Relaxed structures: Ag3Zn3InSn

In Ag3Zn3InSn, every In atom was replaced by Al or Cd. Each began in the structure of Ag3Zn3InSn, and the atoms and the lattice relaxed within its symmetry.

Ag3Zn3AlSn (Pm), held on the lattice of Ag3Zn3InSn, relaxed in PBEsol:
{"group": "Pm", "cell": {"a": 3.184, "b": 8.327, "c": 5.512, "beta": 90.03}, "sites": [["Ag", "1b", 0.939, 0.5, 0.484], ["Ag", "2c", 0.439, 0.2683, 0.7539], ["Al", "1a", 0.428, 0, 0.0307], ["Sn", "1a", 0.9368, 0, 0.5065], ["Zn", "1b", 0.9392, 0.5, 0.982], ["Zn", "2c", 0.4395, 0.2888, 0.2445]]}
